Crystal record: Hf5VC4 (P-3m1)

Hf5VC4 was derived from Ti5VC4 (P-3m1; itself made from Ti3C2 by substitution) by replacing Ti by Hf.

Method
PBEsol: plane-wave DFT (VASP), gave the structure
PET-OMat-S: machine-learned potential, relaxed for itself

Computing times, on virtual CPUs of a shared server
Method | k-points | One run
PBEsol (VASP) | 12×12×2 | 5.6 min on 1 CPU
LAK (VASP) | 12×12×2 | 9.4 min on 2 CPUs
PET-OMat-S | n/a | under 1 s on 1 CPU
One run is the wall time to compute the 10-atom cell from scratch, at fixed geometry with those k-points, plus any analysis of its bands, orbitals and charges, which differs between methods.

A machine-learned potential finds that this structure, once disturbed, distorts and gains at least 70 meV per atom. The density of states is a broadened average over interpolated bands, and can be 20% or more from the value at the Fermi level itself. The formation energy's elemental references include diamond-cubic C.

Structure
The crystal is trigonal (P-3m1). Its primitive cell in JSON:
{"lattice_angstrom": [[3.2083, 0.0, 0.0], [-1.6041, 2.7785, 0.0], [0.0, 0.0, 15.8004]], "species": ["C", "C", "C", "C", "Hf", "Hf", "Hf", "Hf", "Hf", "V"], "fractional": [[0.6667, 0.3333, 0.9125], [0.3333, 0.6667, 0.4273], [0.6667, 0.3333, 0.5727], [0.3333, 0.6667, 0.0875], [0.3333, 0.6667, 0.8391], [0.6667, 0.3333, 0.3553], [0.6667, 0.3333, 0.1609], [0.3333, 0.6667, 0.6447], [0.0, 0.0, 0.0], [0.0, 0.0, 0.5]]}

Stability
At 0 K, PET-OMat-S finds it unstable against strain.

Properties
Property | PBEsol | PET-OMat-S
Formation energy (eV/atom) | −0.671 | −0.641
Volume per atom (Å³) | 14.08 | 14.54
Density of states at E_F (states/eV per atom) | 0.31 | n/a

It has no band gap in PBEsol, and the states at the Fermi level are mainly Hf d and V d.